BaTa3O8 (C2/m)

BaTa3O8 was built from CaV3O8 (C2/m) by replacing Ca by Ba, then replacing V by Ta.

The geometry is from r2SCAN (VASP, 520 eV cutoff) under symmetry constraints. Single-point runs followed with the hybrid HSE06 (VASP). Values from BEEF-vdW (VASP) follow a separate relaxation.

Computing times, on virtual CPUs of a shared AMD EPYC server
Method | k-points | One run
r2SCAN (VASP) | 6×6×4 | not given
r2SCAN (GPAW) | 6×6×4 | 6.6 min on 8 CPUs
BEEF-vdW (VASP) | 6×6×4 | not given
HSE06 (VASP) | 6×6×4 | not given
One run is the wall time to compute the 12-atom cell from scratch, at fixed geometry with those k-points, plus any analysis of its bands, orbitals and charges, which differs between methods. HSE06 (VASP) takes its exact exchange from every second k-point along each axis.

HSE06 tends to make a metal's bands too wide and its moments too large, so a GGA is often nearer to measurement. BEEF-vdW is a GGA with nonlocal correlation for dispersion forces, fitted with surface chemistry in mind. The density of states is a broadened average over interpolated bands, and can be 20% or more from the value at the Fermi level itself.

The crystal is monoclinic (C2/m). Its primitive cell in extended XYZ format, in Å:
12
Lattice="2.1943 -4.9898 0.062 5.4484 0.1659 0.062 -0.2317 0.1462 7.6196" pbc="T T T"
O 1.513 -0.955 4.306
O 5.898 -3.722 3.438
O 2.125 -1.342 7.228
O 5.286 -3.336 0.516
O 3.076 -3.89 2.456
O 4.335 -0.788 5.288
O 2.577 -3.575 5.288
O 4.834 -1.103 2.456
Ba 0 0 0
Ta -0.116 0.073 3.81
Ta 2.674 -1.688 5.542
Ta 4.737 -2.99 2.202

Property | r2SCAN | HSE06 | BEEF-vdW
Formation energy (eV/atom) | −2.993 | n/a | −2.824
Volume per atom (Å³) | 17.50 | n/a | 18.33
Density of states within 0.4 eV of E_F (states/eV per atom) | 0.36 | 0.21 | 0.41

It has no band gap in r2SCAN, and the states at the Fermi level are mainly Ta d. It has none in HSE06 either. The machine-learned potential PET-OMat-S has no result, as it relaxes the crystal to another structure.